Relaxed structures: Sc3In2N5

In Sc3In2N5, every In atom was replaced by Al or Ga. Each began in the structure of Sc3In2N5, and the atoms and the lattice relaxed within its symmetry.

Sc3In2N5 (I4/mmm), relaxed in PBE (our DFT code):
{"group": "I4/mmm", "cell": {"a": 3.24, "c": 23.13}, "sites": [["In", "4e", 0, 0, 0.3988], ["N", "2b", 0, 0, 0.5], ["N", "4e", 0, 0, 0.1007], ["N", "4e", 0, 0, 0.2965], ["Sc", "2a", 0, 0, 0], ["Sc", "4e", 0, 0, 0.2012]]}

Sc3In2N5 (I4/mmm), relaxed in r2SCAN (our DFT code):
{"group": "I4/mmm", "cell": {"a": 3.222, "c": 22.953}, "sites": [["In", "4e", 0, 0, 0.399], ["N", "2b", 0, 0, 0.5], ["N", "4e", 0, 0, 0.1006], ["N", "4e", 0, 0, 0.297], ["Sc", "2a", 0, 0, 0], ["Sc", "4e", 0, 0, 0.2009]]}

Sc3In2N5 (I4/mmm), relaxed in vdW-DF2 (SIESTA):
{"group": "I4/mmm", "cell": {"a": 3.316, "c": 23.686}, "sites": [["In", "4e", 0, 0, 0.3985], ["N", "2b", 0, 0, 0.5], ["N", "4e", 0, 0, 0.101], ["N", "4e", 0, 0, 0.2958], ["Sc", "2a", 0, 0, 0], ["Sc", "4e", 0, 0, 0.2018]]}

Sc3Al2N5 (I4/mmm), relaxed in PBE (our DFT code):
{"group": "I4/mmm", "cell": {"a": 3.1, "c": 21.745}, "sites": [["Al", "4e", 0, 0, 0.4013], ["N", "2b", 0, 0, 0.5], ["N", "4e", 0, 0, 0.0989], ["N", "4e", 0, 0, 0.3048], ["Sc", "2a", 0, 0, 0], ["Sc", "4e", 0, 0, 0.197]]}

Sc3Al2N5 (I4/mmm), relaxed in vdW-DF2 (SIESTA):
{"group": "I4/mmm", "cell": {"a": 3.161, "c": 22.13}, "sites": [["Al", "4e", 0, 0, 0.4011], ["N", "2b", 0, 0, 0.5], ["N", "4e", 0, 0, 0.0989], ["N", "4e", 0, 0, 0.3046], ["Sc", "2a", 0, 0, 0], ["Sc", "4e", 0, 0, 0.1972]]}

Sc3Ga2N5 (I4/mmm), unstable to distortion according to a learned potential, relaxed in PBE (our DFT code):
{"group": "I4/mmm", "cell": {"a": 3.141, "c": 22.137}, "sites": [["Ga", "4e", 0, 0, 0.4003], ["N", "2b", 0, 0, 0.5], ["N", "4e", 0, 0, 0.0994], ["N", "4e", 0, 0, 0.3017], ["Sc", "2a", 0, 0, 0], ["Sc", "4e", 0, 0, 0.1976]]}

Sc3Ga2N5 (I4/mmm), unstable to distortion according to a learned potential, relaxed in LDA (VASP):
{"group": "I4/mmm", "cell": {"a": 3.084, "c": 21.743}, "sites": [["Ga", "4e", 0, 0, 0.4004], ["N", "2b", 0, 0, 0.5], ["N", "4e", 0, 0, 0.0995], ["N", "4e", 0, 0, 0.3017], ["Sc", "2a", 0, 0, 0], ["Sc", "4e", 0, 0, 0.1979]]}

Sc3Ga2N5 (I4/mmm), unstable to distortion according to a learned potential, relaxed in vdW-DF2 (SIESTA):
{"group": "I4/mmm", "cell": {"a": 3.214, "c": 22.719}, "sites": [["Ga", "4e", 0, 0, 0.4], ["N", "2b", 0, 0, 0.5], ["N", "4e", 0, 0, 0.0997], ["N", "4e", 0, 0, 0.3004], ["Sc", "2a", 0, 0, 0], ["Sc", "4e", 0, 0, 0.1979]]}

Sc3Ga2N5 (I4/mmm), held on the lattice of Sc3In2N5, relaxed in PBE (our DFT code):
{"group": "I4/mmm", "cell": {"a": 3.24, "c": 23.13}, "sites": [["Ga", "4e", 0, 0, 0.4002], ["N", "2b", 0, 0, 0.5], ["N", "4e", 0, 0, 0.0993], ["N", "4e", 0, 0, 0.3025], ["Sc", "2a", 0, 0, 0], ["Sc", "4e", 0, 0, 0.1961]]}

Sc3Ga2N5 (I4/mmm), held on the lattice of Sc3In2N5, relaxed in LDA (VASP):
{"group": "I4/mmm", "cell": {"a": 3.182, "c": 22.707}, "sites": [["Ga", "4e", 0, 0, 0.4002], ["N", "2b", 0, 0, 0.5], ["N", "4e", 0, 0, 0.0994], ["N", "4e", 0, 0, 0.3022], ["Sc", "2a", 0, 0, 0], ["Sc", "4e", 0, 0, 0.1968]]}

Sc3Ga2N5 (I4/mmm), held on the lattice of Sc3In2N5, relaxed in r2SCAN (our DFT code):
{"group": "I4/mmm", "cell": {"a": 3.222, "c": 22.953}, "sites": [["Ga", "4e", 0, 0, 0.4005], ["N", "2b", 0, 0, 0.5], ["N", "4e", 0, 0, 0.0989], ["N", "4e", 0, 0, 0.3036], ["Sc", "2a", 0, 0, 0], ["Sc", "4e", 0, 0, 0.1955]]}

Sc3Ga2N5 (I4/mmm), held on the lattice of Sc3In2N5, relaxed in vdW-DF2 (SIESTA):
{"group": "I4/mmm", "cell": {"a": 3.316, "c": 23.685}, "sites": [["Ga", "4e", 0, 0, 0.3996], ["N", "2b", 0, 0, 0.5], ["N", "4e", 0, 0, 0.1], ["N", "4e", 0, 0, 0.2997], ["Sc", "2a", 0, 0, 0], ["Sc", "4e", 0, 0, 0.1978]]}
